Relaxed structures: SeOF2

Hydrostatic pressure was applied to SeOF2. The atoms and the lattice relaxed at each pressure.

SeOF2 (Pca21), relaxed in r2SCAN+D3(BJ):
{"group": "Pca2_1", "cell": {"a": 5.536, "b": 7.453, "c": 6.122}, "sites": [["F", "4a", 0.1251, 0.2815, 0.7777], ["F", "4a", 0.1721, 0.6061, 0.5495], ["O", "4a", 0.2492, 0.9111, 0.86], ["Se", "4a", 0.0389, 0.8119, 0.4948]]}

SeOF2 (Pca21), relaxed in rVV10:
{"group": "Pca2_1", "cell": {"a": 5.438, "b": 7.549, "c": 6.133}, "sites": [["F", "4a", 0.133, 0.2761, 0.7679], ["F", "4a", 0.1653, 0.5982, 0.5522], ["O", "4a", 0.232, 0.906, 0.8649], ["Se", "4a", 0.0391, 0.8106, 0.497]]}

SeOF2 (Pca21), relaxed in r2SCAN+D4:
{"group": "Pca2_1", "cell": {"a": 5.535, "b": 7.455, "c": 6.117}, "sites": [["F", "4a", 0.1251, 0.2814, 0.7776], ["F", "4a", 0.1721, 0.6064, 0.5496], ["O", "4a", 0.2491, 0.9112, 0.8598], ["Se", "4a", 0.0389, 0.8121, 0.4949]]}

SeOF2 (Pca21), at 2 GPa, relaxed in r2SCAN+D3(BJ):
{"group": "Pca2_1", "cell": {"a": 5.333, "b": 7.203, "c": 5.954}, "sites": [["F", "4a", 0.1275, 0.287, 0.7721], ["F", "4a", 0.1781, 0.598, 0.5514], ["O", "4a", 0.2411, 0.9122, 0.8599], ["Se", "4a", 0.0369, 0.8099, 0.4986]]}

SeOF2 (Pca21), at 2 GPa, relaxed in rVV10:
{"group": "Pca2_1", "cell": {"a": 5.261, "b": 7.324, "c": 5.974}, "sites": [["F", "4a", 0.1321, 0.2795, 0.7608], ["F", "4a", 0.1693, 0.5908, 0.5542], ["O", "4a", 0.2206, 0.9061, 0.8664], ["Se", "4a", 0.0382, 0.8093, 0.5006]]}

SeOF2 (Pca21), at 2 GPa, relaxed in r2SCAN+D4:
{"group": "Pca2_1", "cell": {"a": 5.332, "b": 7.205, "c": 5.943}, "sites": [["F", "4a", 0.1274, 0.2866, 0.7718], ["F", "4a", 0.1777, 0.5983, 0.5519], ["O", "4a", 0.2406, 0.9122, 0.8597], ["Se", "4a", 0.037, 0.8103, 0.4987]]}

SeOF2 (Pca21), at 4 GPa, relaxed in r2SCAN+D3(BJ):
{"group": "Pca2_1", "cell": {"a": 5.221, "b": 7.073, "c": 5.84}, "sites": [["F", "4a", 0.1279, 0.2891, 0.7684], ["F", "4a", 0.1828, 0.5946, 0.5521], ["O", "4a", 0.2363, 0.9138, 0.8601], ["Se", "4a", 0.0358, 0.8095, 0.5015]]}

SeOF2 (Pca21), at 4 GPa, relaxed in rVV10:
{"group": "Pca2_1", "cell": {"a": 5.157, "b": 7.202, "c": 5.861}, "sites": [["F", "4a", 0.1306, 0.2803, 0.7555], ["F", "4a", 0.1718, 0.5873, 0.5552], ["O", "4a", 0.213, 0.9065, 0.8677], ["Se", "4a", 0.0374, 0.8092, 0.5036]]}

SeOF2 (Pca21), at 4 GPa, relaxed in r2SCAN+D4:
{"group": "Pca2_1", "cell": {"a": 5.219, "b": 7.074, "c": 5.826}, "sites": [["F", "4a", 0.1278, 0.2886, 0.7678], ["F", "4a", 0.182, 0.5949, 0.5528], ["O", "4a", 0.2354, 0.9136, 0.8597], ["Se", "4a", 0.0359, 0.81, 0.5017]]}

SeOF2 (Pca21), at 8 GPa, relaxed in r2SCAN+D3(BJ):
{"group": "Pca2_1", "cell": {"a": 5.103, "b": 6.899, "c": 5.645}, "sites": [["F", "4a", 0.1247, 0.2893, 0.7608], ["F", "4a", 0.1893, 0.5903, 0.5519], ["O", "4a", 0.2292, 0.9169, 0.8619], ["Se", "4a", 0.0349, 0.8095, 0.5075]]}

SeOF2 (Pca21), at 8 GPa, relaxed in rVV10:
{"group": "Pca2_1", "cell": {"a": 5.033, "b": 7.046, "c": 5.689}, "sites": [["F", "4a", 0.1271, 0.2804, 0.7475], ["F", "4a", 0.1754, 0.5831, 0.5557], ["O", "4a", 0.2034, 0.9074, 0.87], ["Se", "4a", 0.0359, 0.8094, 0.5087]]}

SeOF2 (Pca21), at 8 GPa, relaxed in r2SCAN+D4:
{"group": "Pca2_1", "cell": {"a": 5.102, "b": 6.901, "c": 5.643}, "sites": [["F", "4a", 0.1251, 0.2894, 0.7609], ["F", "4a", 0.1891, 0.5906, 0.5522], ["O", "4a", 0.2294, 0.9169, 0.8614], ["Se", "4a", 0.0348, 0.8098, 0.5074]]}
